Relaxed structures: C12H12Te4

In C12H12Te4 at 4.5 GPa, every Te atom was replaced by S or Se. Each began in the structure of C12H12Te4, and the atoms and the lattice relaxed at 4.5 GPa within its symmetry.

C12H12Te4 (C2/m), at 4.5 GPa, relaxed in r2SCAN+D4 (our DFT code):
{"group": "C2/m", "cell": {"a": 13.476, "b": 6.909, "c": 6.705, "beta": 98.27}, "sites": [["C", "4i", 0.053, 0, 0.8419], ["C", "4i", 0.1013, 0, 0.0661], ["C", "4i", 0.1135, 0.5, 0.5296], ["C", "4i", 0.2063, 0, 0.1459], ["C", "8j", 0.0217, 0.1589, 0.1131], ["H", "4i", 0.0808, 0.5, 0.3725], ["H", "4i", 0.0952, 0, 0.7161], ["H", "8j", 0.0408, 0.2856, 0.2053], ["H", "8j", 0.0925, 0.3708, 0.6059], ["Te", "4i", 0.1844, 0.5, 0.0271], ["Te", "4i", 0.2292, 0, 0.4568]]}

C12H12S4 (C2/m), at 4.5 GPa, relaxed in HSE06+D3 (VASP):
{"group": "C2/m", "cell": {"a": 14.059, "b": 6.136, "c": 5.899, "beta": 91.09}, "sites": [["C", "4i", 0.0428, 0, 0.7957], ["C", "4i", 0.0951, 0, 0.0289], ["C", "4i", 0.1492, 0.5, 0.6531], ["C", "4i", 0.198, 0, 0.0679], ["C", "8j", 0.0255, 0.1788, 0.1176], ["H", "4i", 0.0782, 0, 0.634], ["H", "4i", 0.1233, 0.5, 0.4787], ["H", "8j", 0.0489, 0.322, 0.2102], ["H", "8j", 0.1249, 0.355, 0.7402], ["S", "4i", 0.2253, 0, 0.3511], ["S", "4i", 0.2269, 0.5, 0.1362]]}

C12H12S4 (C2/m), at 4.5 GPa, relaxed in rVV10 (our DFT code):
{"group": "C2/m", "cell": {"a": 14.078, "b": 6.139, "c": 5.934, "beta": 91.46}, "sites": [["C", "4i", 0.0432, 0, 0.7952], ["C", "4i", 0.0962, 0, 0.03], ["C", "4i", 0.1459, 0.5, 0.6456], ["C", "4i", 0.1991, 0, 0.0706], ["C", "8j", 0.0256, 0.1806, 0.1185], ["H", "4i", 0.0786, 0, 0.6337], ["H", "4i", 0.1196, 0.5, 0.4709], ["H", "8j", 0.0493, 0.3245, 0.2118], ["H", "8j", 0.1221, 0.354, 0.7329], ["S", "4i", 0.2243, 0.5, 0.1331], ["S", "4i", 0.2263, 0, 0.3583]]}

C12H12S4 (C2/m), at 4.5 GPa, relaxed in r2SCAN+D3(BJ) (our DFT code):
{"group": "C2/m", "cell": {"a": 14.106, "b": 6.074, "c": 5.907, "beta": 90.9}, "sites": [["C", "4i", 0.0426, 0, 0.7942], ["C", "4i", 0.0953, 0, 0.0271], ["C", "4i", 0.1496, 0.5, 0.6558], ["C", "4i", 0.1974, 0, 0.0655], ["C", "8j", 0.0256, 0.1814, 0.1177], ["H", "4i", 0.0778, 0, 0.6323], ["H", "4i", 0.1233, 0.5, 0.4823], ["H", "8j", 0.0494, 0.3254, 0.2104], ["H", "8j", 0.1263, 0.3535, 0.7442], ["S", "4i", 0.2243, 0, 0.3512], ["S", "4i", 0.2267, 0.5, 0.1392]]}

C12H12S4 (C2/m), at 4.5 GPa, relaxed in r2SCAN+D4 (our DFT code):
{"group": "C2/m", "cell": {"a": 14.122, "b": 6.086, "c": 5.915, "beta": 90.99}, "sites": [["C", "4i", 0.0426, 0, 0.7947], ["C", "4i", 0.0952, 0, 0.0275], ["C", "4i", 0.1498, 0.5, 0.6549], ["C", "4i", 0.1973, 0, 0.066], ["C", "8j", 0.0255, 0.1811, 0.1177], ["H", "4i", 0.0777, 0, 0.633], ["H", "4i", 0.1237, 0.5, 0.4814], ["H", "8j", 0.0493, 0.3249, 0.2103], ["H", "8j", 0.1264, 0.3537, 0.7429], ["S", "4i", 0.2243, 0, 0.3513], ["S", "4i", 0.2271, 0.5, 0.1384]]}

C12H12Se4 (C2/m), at 4.5 GPa, relaxed in r2SCAN+D4 (our DFT code):
{"group": "C2/m", "cell": {"a": 14.44, "b": 6.155, "c": 6.165, "beta": 90.71}, "sites": [["C", "4i", 0.0422, 0, 0.1992], ["C", "4i", 0.0934, 0, 0.9785], ["C", "4i", 0.1487, 0.5, 0.3285], ["C", "4i", 0.1922, 0, 0.9447], ["C", "8j", 0.0244, 0.1792, 0.8883], ["H", "4i", 0.0766, 0, 0.3567], ["H", "4i", 0.1204, 0.5, 0.4908], ["H", "8j", 0.0473, 0.3216, 0.8005], ["H", "8j", 0.1284, 0.3549, 0.24], ["Se", "4i", 0.2183, 0, 0.6455], ["Se", "4i", 0.2252, 0.5, 0.8425]]}
